Relaxed structures: CaZrSi2O7

In CaZrSi2O7, a fraction x of the Si atoms was replaced by Ge. Every composition used one cell of 11 atoms with 2 of these sites, and the atoms and the lattice relaxed.

CaZrSi2O7 (C2), relaxed in r2SCAN (VASP):
{"group": "C2", "cell": {"a": 6.863, "b": 8.687, "c": 4.693, "beta": 101.46}, "sites": [["Ca", "2a", 0, 0.0005, 0], ["O", "2b", 0, 0.2341, 0.5], ["O", "4c", 0.1248, 0.793, 0.2803], ["O", "4c", 0.1904, 0.4474, 0.237], ["O", "4c", 0.2348, 0.6472, 0.7875], ["Si", "4c", 0.213, 0.2863, 0.4187], ["Zr", "2a", 0, 0.6089, 0]]}

CaZrSi2O7 (C2), relaxed in PBEsol (GPAW):
{"group": "C2", "cell": {"a": 6.849, "b": 8.67, "c": 4.707, "beta": 101.57}, "sites": [["Ca", "2a", 0, 0.0007, 0], ["O", "2b", 0, 0.2322, 0.5], ["O", "4c", 0.1211, 0.7935, 0.278], ["O", "4c", 0.1911, 0.4494, 0.2348], ["O", "4c", 0.2344, 0.6454, 0.7898], ["Si", "4c", 0.2148, 0.2865, 0.4182], ["Zr", "2a", 0, 0.6089, 0]]}

CaZrGe2O7 (C2), relaxed in PBEsol (GPAW) (doubtful: two programs disagree under PBEsol):
{"group": "C2", "cell": {"a": 6.988, "b": 8.823, "c": 4.903, "beta": 101.5}, "sites": [["Ca", "2a", 0, 0.0046, 0], ["Ge", "4c", 0.2218, 0.2877, 0.4194], ["O", "2b", 0, 0.2149, 0.5], ["O", "4c", 0.106, 0.7968, 0.2661], ["O", "4c", 0.1903, 0.4587, 0.2274], ["O", "4c", 0.2311, 0.6377, 0.7981], ["Zr", "2a", 0, 0.6103, 0]]}
